Relaxed structures: PuRh2

In PuRh2, every Rh atom was replaced by Mn, Co or Ru. Each began in the structure of PuRh2, and the atoms and the lattice relaxed within its symmetry.

PuRh2 (Fd-3m), spin-polarized, relaxed in SOGGA (VASP):
{"group": "Fd-3m", "origin": 2, "cell": {"a": 7.369}, "sites": [["Pu", "8a", 0.125, 0.125, 0.125], ["Rh", "16d", 0, 0, 0.5]]}

PuRh2 (Fd-3m), spin-polarized, relaxed in r2SCAN (VASP):
{"group": "Fd-3m", "origin": 2, "cell": {"a": 7.494}, "sites": [["Pu", "8a", 0.125, 0.125, 0.125], ["Rh", "16d", 0, 0, 0.5]]}

PuRh2 (Fd-3m), spin-polarized, relaxed in HSEsol (our DFT code):
{"group": "Fd-3m", "origin": 2, "cell": {"a": 7.409}, "sites": [["Pu", "8a", 0.125, 0.125, 0.125], ["Rh", "16d", 0, 0, 0.5]]}

PuRh2 (Fd-3m), spin-polarized, relaxed in HSE06 (our DFT code):
{"group": "Fd-3m", "origin": 2, "cell": {"a": 7.482}, "sites": [["Pu", "8a", 0.125, 0.125, 0.125], ["Rh", "16d", 0, 0, 0.5]]}

PuRu2 (Fd-3m), spin-polarized, relaxed in SOGGA (VASP):
{"group": "Fd-3m", "origin": 2, "cell": {"a": 7.356}, "sites": [["Pu", "8a", 0.125, 0.125, 0.125], ["Ru", "16d", 0, 0, 0.5]]}
